Relaxed structures: CoNiCu

Films of CoNiCu with (010) faces were cut to different thicknesses. Each has the bulk's composition, and bare surfaces. Indices refer to the conventional cell of the ordered crystal (Imm2). The in-plane lattice was held at the bulk's, and all atoms relaxed.

The (010) surface of CoNiCu (Imm2), 3.5 Å film, spin-polarized, relaxed in PBEsol (VASP):
6
Lattice="7.4124 0 0 0 2.4589 0 0 0 14.7602" pbc="T T F"
Cu 1.228 1.229 6.354
Ni 3.77 1.229 6.639
Co 6.121 1.229 6.643
Ni 0.064 0 8.121
Co 2.415 0 8.117
Cu 4.934 0 8.406

The (010) surface of CoNiCu (Imm2), 5.3 Å film, spin-polarized, relaxed in PBEsol (VASP):
9
Lattice="7.4124 0 0 0 2.4589 0 0 0 16.5204" pbc="T T F"
Cu 1.231 1.229 6.491
Co 6.16 1.229 6.539
Ni 3.723 1.229 6.586
Co 2.474 0 8.26
Cu 4.957 0 8.26
Ni 7.404 0 8.26
Ni 3.723 1.229 9.934
Cu 1.231 1.229 10.03
Co 6.16 1.229 9.982

The (010) surface of CoNiCu (Imm2), 7.0 Å film, spin-polarized, relaxed in PBEsol (VASP):
12
Lattice="7.4124 0 0 0 2.4589 0 0 0 18.2806" pbc="T T F"
Cu 1.224 1.229 6.48
Ni 3.759 1.229 6.59
Co 6.135 1.229 6.556
Co 2.495 0 8.2
Ni 7.38 0 8.225
Cu 4.95 0 8.325
Cu 1.244 1.229 9.956
Ni 3.674 1.229 10.056
Co 6.201 1.229 10.08
Ni 0.053 0 11.69
Co 2.429 0 11.725
Cu 4.93 0 11.801

The (010) surface of CoNiCu (Imm2), 8.8 Å film, spin-polarized, relaxed in PBEsol (VASP):
15
Lattice="7.4124 0 0 0 2.4589 0 0 0 20.0408" pbc="T T F"
Cu 1.227 1.229 6.461
Ni 3.748 1.229 6.602
Co 6.139 1.229 6.562
Co 2.472 0 8.211
Ni 7.406 0 8.226
Cu 4.948 0 8.321
Cu 1.24 1.229 10.02
Ni 3.645 1.229 10.02
Co 6.236 1.229 10.02
Cu 4.948 0 11.72
Co 2.472 0 11.83
Ni 7.406 0 11.815
Ni 3.748 1.229 13.439
Co 6.139 1.229 13.479
Cu 1.227 1.229 13.58
